Relaxed structures: IrCu7

In IrCu7, every Ir atom was replaced by Co or Ag. Each began in the structure of IrCu7, and the atoms and the lattice relaxed within its symmetry.

IrCu7 (P-6m2), unstable to distortion according to a learned potential, relaxed in PBEsol (VASP):
{"group": "P-6m2", "cell": {"a": 4.067, "c": 7.261}, "sites": [["Cu", "1d", "1/3", "2/3", 0.5], ["Cu", "1e", "2/3", "1/3", 0], ["Cu", "1f", "2/3", "1/3", 0.5], ["Cu", "2g", 0, 0, 0.3389], ["Cu", "2h", "1/3", "2/3", 0.1697], ["Ir", "1a", 0, 0, 0]]}

CoCu7 (P-6m2), spin-polarized, unstable to distortion according to a learned potential, relaxed in PBEsol (VASP):
{"group": "P-6m2", "cell": {"a": 3.972, "c": 7.111}, "sites": [["Co", "1a", 0, 0, 0], ["Cu", "1d", "1/3", "2/3", 0.5], ["Cu", "1e", "2/3", "1/3", 0], ["Cu", "1f", "2/3", "1/3", 0.5], ["Cu", "2g", 0, 0, 0.3313], ["Cu", "2h", "1/3", "2/3", 0.1662]]}

AgCu7 (P-6m2), unstable to distortion according to a learned potential, relaxed in PBEsol (VASP):
{"group": "P-6m2", "cell": {"a": 4.097, "c": 7.302}, "sites": [["Ag", "1a", 0, 0, 0], ["Cu", "1d", "1/3", "2/3", 0.5], ["Cu", "1e", "2/3", "1/3", 0], ["Cu", "1f", "2/3", "1/3", 0.5], ["Cu", "2g", 0, 0, 0.3414], ["Cu", "2h", "1/3", "2/3", 0.172]]}
